Relaxed structures: ZrN

One point defect at a time was put into ZrN: N vacancy; Zr vacancy; N interstitial. The perfect cell has 32 atoms. Its lattice was held, and the atoms relaxed.

A neutral N vacancy in ZrN (Fm-3m), 32-atom cell, relaxed in r2SCAN (VASP):
{"group": "Im-3m", "cell": {"a": 9.175}, "sites": [["N", "6b", 0, 0, 0.5], ["N", "24h", 0, 0.2519, 0.2519], ["Zr", "8c", 0.25, 0.25, 0.25], ["Zr", "12d", 0, 0.25, 0.5], ["Zr", "12e", 0, 0, 0.2516]]}

A neutral Zr vacancy in ZrN (Fm-3m), 32-atom cell, relaxed in r2SCAN (VASP):
{"group": "Im-3m", "cell": {"a": 9.175}, "sites": [["N", "8c", 0.25, 0.25, 0.25], ["N", "12d", 0, 0.25, 0.5], ["N", "12e", 0, 0, 0.2578], ["Zr", "6b", 0, 0, 0.5], ["Zr", "24h", 0, 0.2458, 0.2458]]}

A neutral N interstitial in ZrN (Fm-3m), 32-atom cell, relaxed in r2SCAN (VASP):
{"group": "I-43m", "cell": {"a": 9.175}, "sites": [["N", "2a", 0, 0, 0], ["N", "8c", 0.1457, 0.1457, 0.1457], ["N", "24g", 0.1247, 0.1247, 0.629], ["Zr", "8c", 0.126, 0.126, 0.874], ["Zr", "24g", 0.1216, 0.3746, 0.6254]]}
